Relaxed structures: C6F8O4

A uniaxial stress strained C6F8O4 along [100]. Positive strain is tensile. The atoms and the rest of the lattice relaxed, so that the only stress is the imposed one.

C6F8O4 (P-1), relaxed in HSE06+D3 (VASP):
{"group": "P-1", "cell": {"a": 4.489, "b": 5.311, "c": 9.95, "alpha": 100.67, "beta": 102.17, "gamma": 97.13}, "sites": [["C", "2i", 0.0242, 0.0935, 0.9646], ["C", "2i", 0.1944, 0.8817, 0.1647], ["C", "2i", 0.2197, 0.6321, 0.3397], ["F", "2i", 0.067, 0.4111, 0.3526], ["F", "2i", 0.2079, 0.823, 0.4443], ["F", "2i", 0.2802, 0.27, 0.009], ["F", "2i", 0.4873, 0.3931, 0.6537], ["O", "2i", 0.0736, 0.6754, 0.2113], ["O", "2i", 0.4376, 0.0203, 0.2185]]}

C6F8O4 (P-1), relaxed in r2SCAN+D3(BJ) (our DFT code):
{"group": "P-1", "cell": {"a": 4.411, "b": 5.213, "c": 9.857, "alpha": 75.32, "beta": 78.08, "gamma": 83.87}, "sites": [["C", "2i", 0.0232, 0.126, 0.1661], ["C", "2i", 0.0647, 0.9054, 0.9655], ["C", "2i", 0.1306, 0.6233, 0.6597], ["F", "2i", 0.1585, 0.4056, 0.3499], ["F", "2i", 0.2456, 0.8224, 0.5552], ["F", "2i", 0.2843, 0.7355, 0.0149], ["F", "2i", 0.298, 0.4009, 0.6484], ["O", "2i", 0.1507, 0.664, 0.7916], ["O", "2i", 0.2153, 0.9903, 0.2253]]}

C6F8O4 (P-1), -3% uniaxial strain along [100], relaxed in HSE06+D3 (VASP):
{"group": "P-1", "cell": {"a": 4.341, "b": 5.515, "c": 9.785, "alpha": 102.15, "beta": 101.86, "gamma": 97.43}, "sites": [["C", "2i", 0.0283, 0.0917, 0.9663], ["C", "2i", 0.1911, 0.8832, 0.1657], ["C", "2i", 0.2116, 0.6343, 0.3359], ["F", "2i", 0.0542, 0.4165, 0.343], ["F", "2i", 0.1962, 0.8154, 0.446], ["F", "2i", 0.2938, 0.264, 0.017], ["F", "2i", 0.4845, 0.3857, 0.6569], ["O", "2i", 0.0639, 0.6787, 0.2064], ["O", "2i", 0.4405, 0.0203, 0.2256]]}

C6F8O4 (P-1), -3% uniaxial strain along [100], relaxed in rVV10 (our DFT code):
{"group": "P-1", "cell": {"a": 4.287, "b": 5.349, "c": 9.787, "alpha": 105.55, "beta": 98.57, "gamma": 96.88}, "sites": [["C", "2i", 0.0286, 0.7114, 0.834], ["C", "2i", 0.0645, 0.128, 0.0338], ["C", "2i", 0.125, 0.7143, 0.3391], ["F", "2i", 0.179, 0.2563, 0.6511], ["F", "2i", 0.2522, 0.6306, 0.4495], ["F", "2i", 0.2911, 0.9489, 0.3467], ["F", "2i", 0.2915, 0.2492, 0.9813], ["O", "2i", 0.1484, 0.5417, 0.206], ["O", "2i", 0.2263, 0.7879, 0.7723]]}

C6F8O4 (P-1), -3% uniaxial strain along [100], relaxed in r2SCAN+D3(BJ) (our DFT code):
{"group": "P-1", "cell": {"a": 4.269, "b": 5.395, "c": 9.779, "alpha": 102.63, "beta": 102.36, "gamma": 96.95}, "sites": [["C", "2i", 0.0319, 0.0932, 0.9664], ["C", "2i", 0.1896, 0.8785, 0.1659], ["C", "2i", 0.2108, 0.6287, 0.337], ["F", "2i", 0.0532, 0.4085, 0.3459], ["F", "2i", 0.1953, 0.8181, 0.4457], ["F", "2i", 0.3063, 0.2632, 0.0181], ["F", "2i", 0.4805, 0.3922, 0.6555], ["O", "2i", 0.0563, 0.669, 0.2052], ["O", "2i", 0.4445, 0.0161, 0.2278]]}

C6F8O4 (P-1), -1.5% uniaxial strain along [100], relaxed in HSE06+D3 (VASP):
{"group": "P-1", "cell": {"a": 4.415, "b": 5.366, "c": 9.924, "alpha": 75.56, "beta": 77.37, "gamma": 83.29}, "sites": [["C", "2i", 0.0264, 0.1198, 0.1655], ["C", "2i", 0.0622, 0.9077, 0.9655], ["C", "2i", 0.1256, 0.6311, 0.6617], ["F", "2i", 0.164, 0.3943, 0.3476], ["F", "2i", 0.2444, 0.8201, 0.5559], ["F", "2i", 0.278, 0.7359, 0.0136], ["F", "2i", 0.2916, 0.4116, 0.6521], ["O", "2i", 0.1429, 0.6751, 0.7913], ["O", "2i", 0.2167, 0.9835, 0.2234]]}

C6F8O4 (P-1), -1.5% uniaxial strain along [100], relaxed in rVV10 (our DFT code):
{"group": "P-1", "cell": {"a": 4.36, "b": 5.221, "c": 9.863, "alpha": 105.23, "beta": 98.2, "gamma": 96.29}, "sites": [["C", "2i", 0.0284, 0.7086, 0.834], ["C", "2i", 0.0643, 0.1294, 0.0344], ["C", "2i", 0.1285, 0.7191, 0.3409], ["F", "2i", 0.1688, 0.2451, 0.6475], ["F", "2i", 0.2505, 0.6254, 0.4481], ["F", "2i", 0.2907, 0.2523, 0.9835], ["F", "2i", 0.2955, 0.9573, 0.35], ["O", "2i", 0.1505, 0.5465, 0.2079], ["O", "2i", 0.2268, 0.7858, 0.7743]]}

C6F8O4 (P-1), -1.5% uniaxial strain along [100], relaxed in r2SCAN+D3(BJ) (our DFT code):
{"group": "P-1", "cell": {"a": 4.342, "b": 5.266, "c": 9.849, "alpha": 75.17, "beta": 77.94, "gamma": 83.65}, "sites": [["C", "2i", 0.0244, 0.1244, 0.166], ["C", "2i", 0.065, 0.9058, 0.9657], ["C", "2i", 0.1278, 0.625, 0.6607], ["F", "2i", 0.1669, 0.4002, 0.3485], ["F", "2i", 0.2468, 0.8205, 0.5554], ["F", "2i", 0.2868, 0.7356, 0.0156], ["F", "2i", 0.2945, 0.4028, 0.65], ["O", "2i", 0.1495, 0.6656, 0.7924], ["O", "2i", 0.218, 0.9878, 0.2258]]}

C6F8O4 (P-1), +1.5% uniaxial strain along [100], relaxed in HSE06+D3 (VASP):
{"group": "P-1", "cell": {"a": 4.549, "b": 5.252, "c": 9.973, "alpha": 75.89, "beta": 77.42, "gamma": 83.56}, "sites": [["C", "2i", 0.0245, 0.122, 0.1655], ["C", "2i", 0.0617, 0.9068, 0.965], ["C", "2i", 0.1309, 0.6289, 0.6598], ["F", "2i", 0.1485, 0.4027, 0.3501], ["F", "2i", 0.2428, 0.8249, 0.556], ["F", "2i", 0.2743, 0.7348, 0.0111], ["F", "2i", 0.298, 0.4084, 0.6487], ["O", "2i", 0.1451, 0.6727, 0.7894], ["O", "2i", 0.2132, 0.9869, 0.2212]]}

C6F8O4 (P-1), +1.5% uniaxial strain along [100], relaxed in rVV10 (our DFT code):
{"group": "P-1", "cell": {"a": 4.493, "b": 5.163, "c": 9.804, "alpha": 104.61, "beta": 98.56, "gamma": 96.24}, "sites": [["C", "2i", 0.0267, 0.7067, 0.8344], ["C", "2i", 0.0639, 0.1298, 0.0346], ["C", "2i", 0.1332, 0.7215, 0.3417], ["F", "2i", 0.154, 0.2371, 0.6467], ["F", "2i", 0.2493, 0.6227, 0.4493], ["F", "2i", 0.2874, 0.2521, 0.9847], ["F", "2i", 0.3008, 0.9597, 0.3509], ["O", "2i", 0.1514, 0.5487, 0.2084], ["O", "2i", 0.2225, 0.7827, 0.7755]]}

C6F8O4 (P-1), +1.5% uniaxial strain along [100], relaxed in r2SCAN+D3(BJ) (our DFT code):
{"group": "P-1", "cell": {"a": 4.474, "b": 5.194, "c": 9.848, "alpha": 75.16, "beta": 77.86, "gamma": 83.9}, "sites": [["C", "2i", 0.0228, 0.1269, 0.166], ["C", "2i", 0.0643, 0.9054, 0.9654], ["C", "2i", 0.1317, 0.6227, 0.6593], ["F", "2i", 0.153, 0.4086, 0.3499], ["F", "2i", 0.2441, 0.8236, 0.5544], ["F", "2i", 0.2821, 0.7361, 0.0142], ["F", "2i", 0.299, 0.4006, 0.6479], ["O", "2i", 0.1505, 0.6636, 0.7913], ["O", "2i", 0.2136, 0.9922, 0.2247]]}

C6F8O4 (P-1), +3% uniaxial strain along [100], relaxed in HSE06+D3 (VASP):
{"group": "P-1", "cell": {"a": 4.616, "b": 5.266, "c": 9.943, "alpha": 75.43, "beta": 76.93, "gamma": 83.45}, "sites": [["C", "2i", 0.0232, 0.122, 0.1654], ["C", "2i", 0.0612, 0.907, 0.965], ["C", "2i", 0.1328, 0.6295, 0.6597], ["F", "2i", 0.1426, 0.4036, 0.3493], ["F", "2i", 0.2429, 0.8259, 0.5544], ["F", "2i", 0.2714, 0.7357, 0.0113], ["F", "2i", 0.299, 0.4099, 0.649], ["O", "2i", 0.1454, 0.6735, 0.7895], ["O", "2i", 0.2096, 0.9879, 0.2213]]}

C6F8O4 (P-1), +3% uniaxial strain along [100], relaxed in rVV10 (our DFT code):
{"group": "P-1", "cell": {"a": 4.56, "b": 5.142, "c": 9.777, "alpha": 104.37, "beta": 98.7, "gamma": 96.28}, "sites": [["C", "2i", 0.0259, 0.7059, 0.8346], ["C", "2i", 0.0637, 0.1299, 0.0347], ["C", "2i", 0.1355, 0.7224, 0.3422], ["F", "2i", 0.1469, 0.2337, 0.6463], ["F", "2i", 0.2484, 0.6218, 0.45], ["F", "2i", 0.2856, 0.2518, 0.9853], ["F", "2i", 0.3036, 0.9605, 0.3515], ["O", "2i", 0.1521, 0.5494, 0.2086], ["O", "2i", 0.2205, 0.781, 0.7761]]}

C6F8O4 (P-1), +3% uniaxial strain along [100], relaxed in r2SCAN+D3(BJ) (our DFT code):
{"group": "P-1", "cell": {"a": 4.54, "b": 5.169, "c": 9.842, "alpha": 75.14, "beta": 77.75, "gamma": 83.95}, "sites": [["C", "2i", 0.022, 0.1279, 0.166], ["C", "2i", 0.0639, 0.9052, 0.9653], ["C", "2i", 0.1335, 0.622, 0.6585], ["F", "2i", 0.1464, 0.4117, 0.3507], ["F", "2i", 0.243, 0.8251, 0.5536], ["F", "2i", 0.2797, 0.7366, 0.0136], ["F", "2i", 0.3008, 0.4001, 0.6467], ["O", "2i", 0.1508, 0.6629, 0.7907], ["O", "2i", 0.2113, 0.9941, 0.2243]]}

C6F8O4 (P-1), +3% uniaxial strain along [100], other dimensions held, relaxed in HSE06+D3 (VASP):
{"group": "P-1", "cell": {"a": 4.617, "b": 5.36, "c": 9.919, "alpha": 101.08, "beta": 103.01, "gamma": 97.17}, "sites": [["C", "2i", 0.0247, 0.0924, 0.9648], ["C", "2i", 0.1905, 0.8811, 0.1653], ["C", "2i", 0.2135, 0.6325, 0.3398], ["F", "2i", 0.0603, 0.4143, 0.351], ["F", "2i", 0.2073, 0.8229, 0.446], ["F", "2i", 0.2782, 0.2649, 0.0104], ["F", "2i", 0.498, 0.6041, 0.347], ["O", "2i", 0.0704, 0.6766, 0.2105], ["O", "2i", 0.4302, 0.0169, 0.2207]]}

C6F8O4 (P-1), +3% uniaxial strain along [100], other dimensions held, relaxed in rVV10 (our DFT code):
{"group": "P-1", "cell": {"a": 4.56, "b": 5.19, "c": 9.845, "alpha": 104.85, "beta": 98.59, "gamma": 96.43}, "sites": [["C", "2i", 0.0257, 0.7079, 0.8343], ["C", "2i", 0.0633, 0.1294, 0.0348], ["C", "2i", 0.1341, 0.7197, 0.342], ["F", "2i", 0.1486, 0.2376, 0.6465], ["F", "2i", 0.2471, 0.6213, 0.449], ["F", "2i", 0.2839, 0.2517, 0.9857], ["F", "2i", 0.302, 0.9565, 0.3517], ["O", "2i", 0.1505, 0.5471, 0.2087], ["O", "2i", 0.2185, 0.7837, 0.7757]]}

C6F8O4 (P-1), +3% uniaxial strain along [100], other dimensions held, relaxed in r2SCAN+D3(BJ) (our DFT code):
{"group": "P-1", "cell": {"a": 4.54, "b": 5.297, "c": 9.823, "alpha": 105.57, "beta": 99.28, "gamma": 96.89}, "sites": [["C", "2i", 0.0208, 0.7105, 0.8343], ["C", "2i", 0.0639, 0.1278, 0.0344], ["C", "2i", 0.1324, 0.712, 0.3392], ["F", "2i", 0.1487, 0.2503, 0.6534], ["F", "2i", 0.2431, 0.6218, 0.4466], ["F", "2i", 0.2788, 0.2469, 0.9852], ["F", "2i", 0.2997, 0.9417, 0.3499], ["O", "2i", 0.1495, 0.5397, 0.2072], ["O", "2i", 0.2073, 0.786, 0.7746]]}
